Relaxed structures: BaSb2O6

Biaxial strain was applied to BaSb2O6 in the (11-20) plane. Positive strain is tensile. The atoms and the rest of the lattice relaxed, so that the only stress is the imposed one.

BaSb2O6 (P-31m), -1.2% biaxial strain in the (11-20) plane, relaxed in PBEsol (VASP):
{"group": "C2/m", "cell": {"a": 5.386, "b": 9.13, "c": 5.681, "beta": 90.55}, "sites": [["Ba", "2a", 0, 0, 0], ["O", "4i", 0.1172, 0.5, 0.699], ["O", "8j", 0.1957, 0.1916, 0.6991], ["Sb", "4h", 0, 0.3322, 0.5]]}

BaSb2O6 (P-31m), -2.4% biaxial strain in the (11-20) plane, relaxed in PBEsol (VASP):
{"group": "C2/m", "cell": {"a": 5.439, "b": 9.019, "c": 5.612, "beta": 91.11}, "sites": [["Ba", "2a", 0, 0, 0], ["O", "4i", 0.118, 0.5, 0.7014], ["O", "8j", 0.1996, 0.1911, 0.7014], ["Sb", "4h", 0, 0.3309, 0.5]]}

BaSb2O6 (P-31m), -3.6% biaxial strain in the (11-20) plane, relaxed in PBEsol (VASP):
{"group": "C2/m", "cell": {"a": 5.493, "b": 8.908, "c": 5.543, "beta": 91.69}, "sites": [["Ba", "2a", 0, 0, 0], ["O", "4i", 0.1185, 0.5, 0.704], ["O", "8j", 0.2034, 0.1906, 0.7037], ["Sb", "4h", 0, 0.3297, 0.5]]}

BaSb2O6 (P-31m), -3.6% biaxial strain in the (11-20) plane, other dimensions held, relaxed in PBEsol (VASP):
{"group": "C2/m", "cell": {"a": 5.335, "b": 8.908, "c": 5.543, "beta": 90.0}, "sites": [["Ba", "2a", 0, 0, 0], ["O", "4i", 0.1173, 0.5, 0.2955], ["O", "8j", 0.1956, 0.1912, 0.2951], ["Sb", "4h", 0, 0.3314, 0.5]]}
